Li4CuNiO4 (Aea2)

The starting structure is that of Li5CoO4 (Aea2), with Co replaced by Ni, and the Li on one of its sites replaced by Cu.

VASP relaxed the atoms and the lattice in PBE+U, with PBE PAW potentials (Li_sv, O, Ni_pv, Cu), a 520 eV cutoff, Gaussian smearing of 0.05 eV, U = 6.2 eV on Ni d and 5×4×4 k-points along the computed cell's own vectors. r2SCAN was run once at that geometry, with no U, from the same starting spins. The spins are collinear and spin–orbit coupling is left out, so no moment has an orbital part. An atom's moment is the part within a sphere round it, so the atoms' moments needn't add up to the cell's. In a test, such moments on V to Ni lay typically 0.2 to 0.4 μB from measured ordered moments. In a test, a search of spin orders like the one below ended with antiparallel spins for three in four known antiferromagnets, and with parallel ones for seven in eight ferromagnets.

Computing times, on virtual CPUs of a shared Intel Xeon server
Method | k-points | Work | Runs | Total CPU time
PBE+U (VASP) | 5×4×4 | 1 cell of 20 atoms, relaxed | 12 | 5.2 h
r2SCAN (VASP) | 5×4×4 | 1 cell of 20 atoms, fixed geometry | 1 | 30 min
A total includes any relaxation, mostly from another method's geometry, and further runs for band edges, spin states, other properties or references, whose cells and meshes can differ.

The PBE+U formation energy is against the pure elements, each relaxed by the same method but with no U on Ni. It includes the fitted corrections of Wang et al. (2021) that the Materials Project uses: −0.687 eV for each O and −2.541 eV for each Ni. In a test on known compounds, such values lay typically 0.05 eV per atom from measured enthalpies, and over 0.18 in one case of ten. It doesn't show whether the crystal is stable against other compounds.

The crystal is orthorhombic (Aea2). Its 20-atom cell in fractional coordinates:
a, b, c = 4.761, 6.473, 6.473 Å; α, β, γ = 86.53°, 90°, 90°
Li 0.471 0.043 0.4582
Li 0.5547 0.7132 0.2886
Li 0.0547 0.7886 0.2132
Li 0.529 0.4582 0.043
Li 0.029 0.543 0.9582
Li 0.9453 0.2132 0.7886
Li 0.4453 0.2886 0.7132
Li 0.971 0.9582 0.543
O 0.2747 0.7652 0.4962
O 0.7747 0.9962 0.2652
O 0.8322 0.5136 0.23
O 0.3322 0.73 0.0136
O 0.2253 0.2652 0.9962
O 0.6678 0.0136 0.73
O 0.7253 0.4962 0.7652
O 0.1678 0.23 0.5136
Ni 0 0.2445 0.2445
Ni 0.5 0.7445 0.7445
Cu 0.5 0.0312 0.0312
Cu 0 0.5312 0.5312

Spin moments in μB, in the same order of atoms:
PBE+U: 0.00 0.00 0.00 0.00 0.00 0.00 0.00 0.00 0.14 0.14 0.19 0.19 0.14 0.19 0.14 0.19 1.92 1.92 0.31 0.31
r2SCAN: 0.00 0.00 0.00 0.00 0.00 0.00 0.00 0.00 0.18 0.18 0.21 0.21 0.18 0.21 0.18 0.21 1.79 1.79 0.32 0.32

Net spin moment of the 20-atom cell: PBE+U gives 6.00 μB, r2SCAN gives 6.00 μB
Formation energy: PBE+U gives −1.565 eV/atom
Volume: PBE+U gives 9.96 Å³ per atom

In PBE+U the state given has parallel spins, and a gap at the computed k-points. Its spins started with sizes of 3 μB on Ni and 1 μB on Cu. The crystal was first relaxed from a start with parallel spins, and one other pattern of signs was then tried at that geometry. The first state is the one given. The other had antiparallel spins that cancel, and lay 25 meV per atom of Ni above it. An order that wasn't tried may lie lower. The relaxation kept the symmetry of the atoms and their starting spins. Any distortions of under 0.02 Å were then averaged out.